Computed properties of In2C3P6 (Cmmm)

In2C3P6 was derived from Y2C3N6 (C2/m) by replacing Y by In, then replacing N by P.

We optimised the atoms and lattice with plane-wave r2SCAN in VASP, keeping the symmetry. For comparison we relaxed it with PBEsol (Quantum ESPRESSO) and the machine-learned potential SevenNet-0.

Computing times, on virtual CPUs of a shared Intel Xeon server
Method | k-points | One run
r2SCAN (VASP) | 7×5×7 | not given
PBEsol (Quantum ESPRESSO) | 7×5×7 | 2.9 min on 8 CPUs
MS0 (VASP) | 7×5×7 | not given
HSE06 (VASP) | 4×3×4 | not given
HSE12s (VASP) | 4×3×4 | not given
SevenNet-0 | n/a | under 1 s on 1 CPU
One run is the wall time to compute the 11-atom cell from scratch, at fixed geometry with those k-points, plus any analysis of its bands, orbitals and charges, which differs between methods.

An atom moved by 1.2 Å as the cell relaxed, so its bonds may not be those that it was built with. The cell's proportions changed by 52% as it relaxed. A machine-learned potential finds that this structure, once disturbed, distorts and gains at least 48 meV per atom. The formation energy's elemental references include diamond-cubic C and orthorhombic P. The density of states is a broadened average over interpolated bands, and can be 20% or more from the value at the Fermi level itself.

The crystal is orthorhombic (Cmmm). Its primitive cell in POSCAR format:
In2C3P6
1.0
0 3.6606 0
-0.263 0 6.4403
9.5204 -1.8303 0.3888
C P In
3 6 2
Direct
0 0 0
0.3193 0 0.6387
0.6807 0 0.3613
0 0.2517 0
0 0.7483 0
0.3002 0.7538 0.6005
0.6998 0.2462 0.3995
0.3002 0.2462 0.6005
0.6998 0.7538 0.3995
0.1164 0.5 0.2329
0.8836 0.5 0.7671

Property | Method and value
Formation energy (eV/atom) | r2SCAN gives 0.629, PBEsol gives 0.696, SevenNet-0 gives 0.635
Volume per atom (Å³) | r2SCAN gives 20.44, PBEsol gives 19.51, SevenNet-0 gives 25.39
Bulk modulus (GPa) | r2SCAN gives 28
Density of states within 0.4 eV of E_F (states/eV per atom) | r2SCAN gives 0.32, PBEsol gives 0.30

It has no band gap in r2SCAN, and the states at the Fermi level are mainly P p and C p.

At 0 K, PBEsol finds almost no stiffness against one strain. In r2SCAN it is unstable against its elements.